Relaxed structures: LaB2O4Cl

In LaB2O4Cl, a fraction x of the Cl atoms was replaced by Br. Every composition used one cell of 16 atoms with 2 of these sites, and the atoms and the lattice relaxed.

LaB2O4Cl (P-1), relaxed in r2SCAN (VASP):
{"group": "P-1", "cell": {"a": 4.24, "b": 6.624, "c": 8.179, "alpha": 82.17, "beta": 89.25, "gamma": 72.11}, "sites": [["B", "2i", 0.1662, 0.3501, 0.8539], ["B", "2i", 0.437, 0.4372, 0.1925], ["Cl", "2i", 0.1474, 0.2033, 0.543], ["La", "2i", 0.2124, 0.032, 0.222], ["O", "2i", 0.0993, 0.4647, 0.1757], ["O", "2i", 0.1615, 0.1545, 0.9205], ["O", "2i", 0.3658, 0.7635, 0.7916], ["O", "2i", 0.4774, 0.3752, 0.8197]]}

LaB2O4Cl (P-1), relaxed in PBEsol+D3 (SIESTA):
{"group": "P-1", "cell": {"a": 4.223, "b": 6.575, "c": 7.943, "alpha": 82.72, "beta": 89.38, "gamma": 71.91}, "sites": [["B", "2i", 0.1674, 0.351, 0.8527], ["B", "2i", 0.4368, 0.4345, 0.1932], ["Cl", "2i", 0.1455, 0.2097, 0.5441], ["La", "2i", 0.2205, 0.0282, 0.2245], ["O", "2i", 0.0976, 0.4594, 0.1766], ["O", "2i", 0.1623, 0.152, 0.9204], ["O", "2i", 0.3599, 0.7687, 0.7873], ["O", "2i", 0.4833, 0.3735, 0.8219]]}

La2B4O8BrCl (P1), relaxed in PBEsol (Quantum ESPRESSO):
16
Lattice="4.2325 -0.0005 -0.0047 2.0265 6.2817 -0.0243 0.0922 1.1454 8.1667" pbc="T T T"
O 5.271 5.4 0.621
B 4.858 4.244 1.174
O 1.369 3.101 1.413
B 2.751 2.952 1.541
O 3.487 4.133 1.451
O 3.186 1.703 1.663
La 0.989 0.436 1.777
Cl 5.253 5.591 3.675
Br 1.089 2.009 4.421
O 3.167 5.697 6.437
La 5.357 6.948 6.352
B 3.604 4.45 6.602
O 2.871 3.277 6.738
O 4.987 4.311 6.734
B 1.494 3.159 6.977
O 1.075 2.002 7.527

La2B4O8BrCl (P1), relaxed in PBEsol+D3 (SIESTA):
16
Lattice="4.2238 0.0097 -0.0071 2.0376 6.2655 -0.0424 0.0902 1.1196 8.0044" pbc="T T T"
O 5.276 5.397 0.599
B 4.859 4.217 1.122
O 1.375 3.057 1.351
O 3.485 4.107 1.382
B 2.758 2.919 1.489
O 3.203 1.67 1.639
La 1.015 0.401 1.763
Cl 5.25 5.527 3.603
Br 1.072 2.067 4.314
La 5.335 6.951 6.191
O 3.152 5.694 6.274
B 3.6 4.448 6.467
O 2.877 3.267 6.629
O 4.985 4.319 6.604
B 1.496 3.15 6.843
O 1.075 1.97 7.371

LaB2O4Br (P-1), relaxed in PBEsol (Quantum ESPRESSO):
{"group": "P-1", "cell": {"a": 4.237, "b": 6.616, "c": 8.393, "alpha": 82.33, "beta": 89.47, "gamma": 72.11}, "sites": [["B", "2i", 0.1667, 0.3495, 0.8568], ["B", "2i", 0.4368, 0.437, 0.1864], ["Br", "2i", 0.1461, 0.2122, 0.5443], ["La", "2i", 0.2142, 0.0335, 0.2139], ["O", "2i", 0.098, 0.4629, 0.1711], ["O", "2i", 0.1611, 0.153, 0.922], ["O", "2i", 0.3643, 0.7645, 0.7967], ["O", "2i", 0.4805, 0.3735, 0.8275]]}

LaB2O4Br (P-1), relaxed in PBEsol+D3 (SIESTA):
{"group": "P-1", "cell": {"a": 4.227, "b": 6.608, "c": 8.222, "alpha": 82.66, "beta": 89.42, "gamma": 71.83}, "sites": [["B", "2i", 0.1664, 0.3515, 0.8579], ["B", "2i", 0.4385, 0.4345, 0.1854], ["Br", "2i", 0.1395, 0.2212, 0.5424], ["La", "2i", 0.222, 0.0292, 0.216], ["O", "2i", 0.0991, 0.4594, 0.1691], ["O", "2i", 0.1621, 0.1519, 0.9211], ["O", "2i", 0.3584, 0.7682, 0.7949], ["O", "2i", 0.4823, 0.3742, 0.8307]]}
